Relaxed structures: Sr3YZn4

One point defect at a time was put into Sr3YZn4: Zn vacancy (8-fold site); Zn vacancy (5-fold site). The perfect cell has 32 atoms. Its lattice was held, and the atoms relaxed.

Sr3YZn4 (P4/mmm), relaxed in PBEsol:
{"group": "P4/mmm", "cell": {"a": 3.736, "c": 14.992}, "sites": [["Sr", "1a", 0, 0, 0], ["Sr", "2g", 0, 0, 0.2613], ["Y", "1b", 0, 0, 0.5], ["Zn", "2h", 0.5, 0.5, 0.1288], ["Zn", "2h", 0.5, 0.5, 0.4009]]}

A neutral Zn vacancy (8-fold site) in Sr3YZn4 (P4/mmm), 32-atom cell, relaxed in r2SCAN:
{"group": "I4mm", "cell": {"a": 7.587, "c": 30.426}, "sites": [["Sr", "8c", 0.2475, 0.2475, 0.8811], ["Sr", "8c", 0.2485, 0.2485, 0.7493], ["Sr", "8c", 0.2492, 0.2492, 0.6196], ["Y", "8c", 0.2495, 0.2495, 0.5001], ["Zn", "2a", 0, 0, 0.0501], ["Zn", "2a", 0, 0, 0.1836], ["Zn", "2a", 0, 0, 0.4518], ["Zn", "2a", 0, 0, 0.5486], ["Zn", "2a", 0, 0, 0.6871], ["Zn", "2a", 0, 0, 0.8135], ["Zn", "2a", 0, 0, 0.9511], ["Zn", "4b", 0, 0.5, 0.0487], ["Zn", "4b", 0, 0.5, 0.1861], ["Zn", "4b", 0, 0.5, 0.3142], ["Zn", "4b", 0, 0.5, 0.4511]]}

A neutral Zn vacancy (8-fold site) in Sr3YZn4 (P4/mmm), 32-atom cell, relaxed in PBEsol:
{"group": "I4mm", "cell": {"a": 7.472, "c": 29.984}, "sites": [["Sr", "8c", 0.2482, 0.2482, 0.8808], ["Sr", "8c", 0.2491, 0.2491, 0.7496], ["Sr", "8c", 0.2491, 0.2491, 0.6196], ["Y", "8c", 0.25, 0.25, 0.0001], ["Zn", "2a", 0, 0, 0.0508], ["Zn", "2a", 0, 0, 0.1837], ["Zn", "2a", 0, 0, 0.4514], ["Zn", "2a", 0, 0, 0.5492], ["Zn", "2a", 0, 0, 0.6873], ["Zn", "2a", 0, 0, 0.8135], ["Zn", "2a", 0, 0, 0.9499], ["Zn", "4b", 0, 0.5, 0.0496], ["Zn", "4b", 0, 0.5, 0.186], ["Zn", "4b", 0, 0.5, 0.3143], ["Zn", "4b", 0, 0.5, 0.4502]]}

A neutral Zn vacancy (5-fold site) in Sr3YZn4 (P4/mmm), 32-atom cell, relaxed in r2SCAN:
{"group": "I4mm", "cell": {"a": 7.587, "c": 30.426}, "sites": [["Sr", "8c", 0.2485, 0.2485, 0.1194], ["Sr", "8c", 0.2488, 0.2488, 0.8807], ["Sr", "8c", 0.2496, 0.2496, 0.7499], ["Y", "8c", 0.2451, 0.2451, 0.5001], ["Zn", "2a", 0, 0, 0.0456], ["Zn", "2a", 0, 0, 0.1872], ["Zn", "2a", 0, 0, 0.3134], ["Zn", "2a", 0, 0, 0.5518], ["Zn", "2a", 0, 0, 0.6837], ["Zn", "2a", 0, 0, 0.8163], ["Zn", "2a", 0, 0, 0.952], ["Zn", "4b", 0, 0.5, 0.0481], ["Zn", "4b", 0, 0.5, 0.1856], ["Zn", "4b", 0, 0.5, 0.3146], ["Zn", "4b", 0, 0.5, 0.4516]]}

A neutral Zn vacancy (5-fold site) in Sr3YZn4 (P4/mmm), 32-atom cell, relaxed in PBEsol:
{"group": "I4mm", "cell": {"a": 7.472, "c": 29.984}, "sites": [["Sr", "8c", 0.2482, 0.2482, 0.1193], ["Sr", "8c", 0.249, 0.249, 0.8806], ["Sr", "8c", 0.2494, 0.2494, 0.7499], ["Y", "8c", 0.2448, 0.2448, 0.5001], ["Zn", "2a", 0, 0, 0.0463], ["Zn", "2a", 0, 0, 0.1871], ["Zn", "2a", 0, 0, 0.313], ["Zn", "2a", 0, 0, 0.5524], ["Zn", "2a", 0, 0, 0.6837], ["Zn", "2a", 0, 0, 0.8165], ["Zn", "2a", 0, 0, 0.9515], ["Zn", "4b", 0, 0.5, 0.049], ["Zn", "4b", 0, 0.5, 0.1855], ["Zn", "4b", 0, 0.5, 0.3147], ["Zn", "4b", 0, 0.5, 0.4507]]}
